Relaxed structures: Bi2SSeTe

Sheets with different numbers of (0001) layers were taken from layered Bi2SSeTe, stacked as in the bulk. Each sheet stands free in vacuum, and its atoms and in-plane lattice relaxed.

A sheet of Bi2SSeTe (R3m), 1 layer, relaxed in PBE+D3(BJ) (VASP):
5
Lattice="4.1659 0 0 -2.083 3.6078 0 0 0 20.1314" pbc="T T F"
S 2.083 1.203 6.469
Bi 0 2.405 7.818
Te 0 0 9.963
Bi 2.083 1.203 12.108
Se 0 2.405 13.667

A sheet of Bi2SSeTe (R3m), 2 layers, relaxed in PBE+D3(BJ) (VASP):
10
Lattice="4.1787 0 0 -2.0894 3.6189 0 0 0 29.6578" pbc="T T F"
S 2.089 1.206 6.465
Bi 0 2.413 7.802
Te 0 0 9.945
Bi 2.089 1.206 12.079
Se 0 2.413 13.63
S 0 0 16.032
Bi 2.089 1.206 17.378
Te 0 2.413 19.507
Bi 0 0 21.648
Se 2.089 1.206 23.198

A sheet of Bi2SSeTe (R3m), 3 layers, relaxed in PBE+D3(BJ) (VASP):
15
Lattice="4.1832 0 0 -2.0916 3.6227 0 0 0 39.1842" pbc="T T F"
S 2.092 1.208 6.464
Bi 0 2.415 7.798
Te 0 0 9.941
Bi 2.092 1.208 12.072
Se 0 2.415 13.622
S 0 0 16.02
Bi 2.092 1.208 17.36
Te 0 2.415 19.49
Bi 0 0 21.623
Se 2.092 1.208 23.169
S 0 2.415 25.567
Bi 0 0 26.91
Te 2.092 1.208 29.037
Bi 0 2.415 31.177
Se 0 0 32.724
